Relaxed structures: Ti4CN3

In Ti4CN3, every Ti atom was replaced by Cr, Zr or Hf. Each began in the structure of Ti4CN3, and the atoms and the lattice relaxed within its symmetry.

Zr4CN3 (Cmmm), relaxed in PBEsol (Quantum ESPRESSO):
{"group": "Cmmm", "cell": {"a": 6.482, "b": 9.161, "c": 3.241}, "sites": [["C", "2a", 0, 0, 0], ["N", "2b", 0, 0.5, 0], ["N", "4f", 0.25, 0.25, 0.5], ["Zr", "4h", 0.2483, 0, 0.5], ["Zr", "4i", 0, 0.2485, 0]]}

Hf4CN3 (Cmmm), relaxed in PBEsol (Quantum ESPRESSO):
{"group": "Cmmm", "cell": {"a": 6.402, "b": 9.048, "c": 3.203}, "sites": [["C", "2a", 0, 0, 0], ["Hf", "4h", 0.2472, 0, 0.5], ["Hf", "4i", 0, 0.2481, 0], ["N", "2b", 0, 0.5, 0], ["N", "4f", 0.25, 0.25, 0.5]]}

Hf4CN3 (Cmmm), held on the lattice of Ti4CN3, relaxed in PBEsol (Quantum ESPRESSO):
{"group": "Cmmm", "cell": {"a": 5.982, "b": 8.455, "c": 2.985}, "sites": [["C", "2a", 0, 0, 0], ["Hf", "4h", 0.2493, 0, 0.5], ["Hf", "4i", 0, 0.2494, 0], ["N", "2b", 0, 0.5, 0], ["N", "4f", 0.25, 0.25, 0.5]]}
